Magnetic moments of AgCoBiO4 (R-3)

The starting structure is that of NaNiAsO4 (R-3), with Ni replaced by Co, Na replaced by Ag, and As replaced by Bi.

VASP relaxed the atoms and the lattice in PBE+U, with PBE PAW potentials (O, Co, Ag, Bi), a 520 eV cutoff, Gaussian smearing of 0.05 eV, U = 3.32 eV on Co d and 5×5×5 k-points along the computed cell's own vectors. r2SCAN was run once at that geometry, with no U, from the same starting spins. The spins are collinear and spin–orbit coupling is left out, so no moment has an orbital part. An atom's moment is the part within a sphere round it, so the atoms' moments needn't add up to the cell's. In a test, such moments on V to Ni lay typically 0.2 to 0.4 μB from measured ordered moments. In a test, a search of spin orders like the one below ended with antiparallel spins for three in four known antiferromagnets, and with parallel ones for seven in eight ferromagnets.

Computing times, on virtual CPUs of a shared Intel Xeon server
Method | k-points | Work | Runs | Total CPU time
PBE+U (VASP) | 5×5×5 | 1 cell of 14 atoms, relaxed | 9 | 4.7 h
r2SCAN (VASP) | 5×5×5 | 1 cell of 14 atoms, fixed geometry | 1 | 27 min
A total includes any relaxation, mostly from another method's geometry, and further runs for band edges, spin states, other properties or references, whose cells and meshes can differ.

A machine-learned potential finds that the relaxed structure, once disturbed, distorts and gains about 154 meV per atom or more. In a metal, r2SCAN tends to overstate moments. The PBE+U formation energy is against the pure elements, each relaxed by the same method but with no U on Co. It includes the fitted corrections of Wang et al. (2021) that the Materials Project uses: −0.687 eV for each O and −1.638 eV for each Co. In a test on known compounds, such values lay typically 0.05 eV per atom from measured enthalpies, and over 0.18 in one case of ten. It doesn't show whether the crystal is stable against other compounds.

Property | Method and value
Net spin moment of the 14-atom cell | PBE+U gives 0.00 μB, r2SCAN gives 0.00 μB
Formation energy | PBE+U gives −0.963 eV/atom
Volume | PBE+U gives 16.44 Å³ per atom

In PBE+U the state given has antiparallel spins that cancel, and no gap or one of under 0.1 eV. Its spins started with sizes of 4 μB on Co. The crystal was first relaxed from a start with parallel spins, and two other patterns of signs were then tried at that geometry. The lower lay 23 meV per atom of Co below the first state, so it was relaxed in its turn and is the one given. The first had parallel spins, with a net moment of 5.92 μB for this cell. An order that wasn't tried may lie lower. The relaxation kept the symmetry of the atoms and their starting spins. Any distortions of under 0.02 Å were then averaged out.

The crystal is trigonal (R-3). Its 14-atom cell in extended XYZ format, in Å:
14
Lattice="-5.3967 0 0 2.6983 -4.6737 0 2.6983 1.5579 9.127" pbc="T T T"
O 0 0 3.889
O 0 -3.116 5.238
O -3.398 0.046 1.145
O 3.398 -3.162 7.982
O -0.959 -1.754 1.145
O 1.659 -2.966 1.145
O -1.659 -0.15 7.982
O 0.959 -1.362 7.982
Co 2.698 -1.558 9.041
Co -2.698 -1.558 0.086
Ag 0 -3.116 3.156
Ag 0 0 5.971
Bi 0 0 1.871
Bi 0 -3.116 7.256

Spin moments in μB, in the same order of atoms:
PBE+U: 0.00 0.00 0.00 0.00 0.00 0.00 0.00 0.00 2.64 −2.64 −0.01 0.01 0.00 0.00
r2SCAN: 0.00 0.00 −0.01 0.01 −0.01 −0.01 0.01 0.01 2.69 −2.69 −0.01 0.01 0.00 0.00